Relaxed structures: Cu2Si

One point defect at a time was put into Cu2Si: Cu-on-Si antisite (site 1 of 2); H interstitial. The perfect cell has 27 atoms. Its lattice was held, and the atoms relaxed.

A neutral Cu-on-Si antisite (site 1 of 2) in Cu2Si (P-62m), 27-atom cell, relaxed in r2SCAN:
{"group": "P-62m", "cell": {"a": 6.901, "c": 7.876}, "sites": [["Cu", "1a", 0, 0, 0], ["Cu", "3f", 0, 0.6275, 0], ["Cu", "3g", 0, 0.2895, 0.5], ["Cu", "6i", 0, 0.3065, 0.1688], ["Cu", "6i", 0, 0.6336, 0.3335], ["Si", "2d", "1/3", "2/3", 0.5], ["Si", "2e", 0, 0, 0.3134], ["Si", "4h", "1/3", "2/3", 0.1661]]}

A neutral Cu-on-Si antisite (site 1 of 2) in Cu2Si (P-62m), 27-atom cell, relaxed in PBEsol:
{"group": "P-62m", "cell": {"a": 6.882, "c": 7.856}, "sites": [["Cu", "1a", 0, 0, 0], ["Cu", "3f", 0, 0.6293, 0], ["Cu", "3g", 0, 0.2904, 0.5], ["Cu", "6i", 0, 0.3067, 0.1683], ["Cu", "6i", 0, 0.6341, 0.3336], ["Si", "2d", "1/3", "2/3", 0.5], ["Si", "2e", 0, 0, 0.3139], ["Si", "4h", "1/3", "2/3", 0.166]]}

A neutral H interstitial in Cu2Si (P-62m), 27-atom cell, relaxed in r2SCAN:
28
Lattice="6.9008 0 0 -3.4504 5.9763 0 0 0 7.8756" pbc="T T T"
Cu 1.252 2.192 0.043
Cu -2.172 3.783 0.038
Si -3.45 5.974 0.004
Cu 0.928 5.917 0.057
Cu 5.875 1.754 1.342
Si 3.446 1.969 1.342
Si 0 3.959 1.342
Cu 2.438 4.187 1.342
Cu -1.412 5.946 1.342
Cu 1.252 2.192 2.642
Cu -2.172 3.783 2.647
Cu 0.928 5.917 2.628
Si -3.45 5.974 2.681
Si 3.471 1.947 3.788
Si -0.004 3.998 3.941
Cu 2.059 0.028 3.98
Cu 5.844 1.803 3.971
Cu 2.419 4.195 3.966
Si 6.88 0.03 5.28
Cu 4.321 0.065 5.28
Cu 1.188 2.204 5.28
H 2.858 3.07 5.28
Cu -2.092 3.837 5.28
Cu 2.059 0.028 6.58
Cu 5.844 1.803 6.59
Si -0.004 3.998 6.62
Cu 2.419 4.195 6.595
Si 3.471 1.947 6.773

A neutral H interstitial in Cu2Si (P-62m), 27-atom cell, relaxed in PBEsol:
28
Lattice="6.8818 0 0 -3.4409 5.9598 0 0 0 7.8556" pbc="T T T"
Si 0.003 0 0.012
Cu 1.248 2.18 0.041
Cu -2.169 3.778 0.035
Cu 0.932 5.904 0.055
Cu 5.854 1.76 1.339
Si 3.438 1.965 1.339
Si 0.002 3.949 1.339
Cu 2.428 4.169 1.339
Cu -1.395 5.932 1.339
Cu 1.248 2.18 2.637
Cu -2.169 3.778 2.643
Cu 0.932 5.904 2.623
Si 0.003 0 2.666
Si 3.464 1.939 3.796
Si -0.006 3.986 3.94
Cu 2.407 4.184 3.946
Cu 2.055 0.023 3.97
Cu 5.832 1.8 3.96
Si 6.86 0.025 5.267
Cu 4.322 0.059 5.267
Cu 1.193 2.189 5.267
H 2.833 3.075 5.267
Cu -2.108 3.821 5.267
Cu 2.055 0.023 6.564
Cu 5.832 1.8 6.574
Si -0.006 3.986 6.594
Cu 2.407 4.184 6.588
Si 3.464 1.939 6.738
